Ag3Mo (Fm-3m)

Ag3Mo was modelled from Mo (Im-3m) by replacing 75% of the Mo by Nb in an ordered pattern, then replacing Nb by Ag.

PBE: plane-wave DFT (VASP), gave the structure
MACE-MPA-0: machine-learned potential, relaxed for itself
PBEsol: plane-wave DFT (GPAW), relaxed for itself

Computing times, on virtual CPUs of a shared server
Method | k-points | One run
PBE (VASP) | 11×11×11 | not given
PBEsol (GPAW) | 11×11×11 | 2 min on 2 CPUs
r2SCAN (VASP) | 11×11×11 | not given
MACE-MPA-0 | n/a | under 1 s on 1 CPU
One run is the wall time to compute the 4-atom cell from scratch, at fixed geometry with those k-points, plus any analysis of its bands, orbitals and charges, which differs between methods.

A machine-learned potential finds that this structure, once disturbed, distorts and gains at least 9 meV per atom. The density of states is a broadened average over interpolated bands, and can be 20% or more from the value at the Fermi level itself. The Fermi velocity is from interpolated bands, which at times puts it 10 to 20% too low. Bulk Ag3Mo was computed with parallel spins. At its relaxed geometry under PBE, the lower of two antiparallel starts ends about 105 meV per magnetic atom lower, so the moment, gap and stability given are not the ground state's.

The crystal is cubic (Fm-3m). Its primitive cell in POSCAR format:
Ag3Mo
1.0
0 -3.2561 3.2561
-3.2561 3.2561 0
-3.2561 -3.2561 0
Ag Mo
3 1
Direct
0 0 0
0 0.5 0.5
0.5 0.25 0.25
0.5 0.75 0.75

At 0 K, PBE finds almost no stiffness against one strain, though PBE in the program GPAW finds no imaginary vibration at the zone centre. In PBE it is unstable against its elements.

Property | Method and value
Formation energy (eV/atom) | PBE gives 0.676, MACE-MPA-0 gives 0.644, PBEsol gives 0.645
Spin moment per atom (μB) | PBE gives 0.21, PBEsol gives 0.15
Volume per atom (Å³) | PBE gives 17.26, MACE-MPA-0 gives 17.76, PBEsol gives 16.35
Density of states at E_F (states/eV per atom) | PBE gives 1.24, PBEsol gives 1.14
Highest phonon at Γ (cm⁻¹) | PBE gives 165, MACE-MPA-0 gives 153
Mean Fermi velocity (10⁵ m/s) | PBE gives 1.6, PBEsol gives 1.7

It has no band gap in PBE, and the states at the Fermi level are mainly Mo d.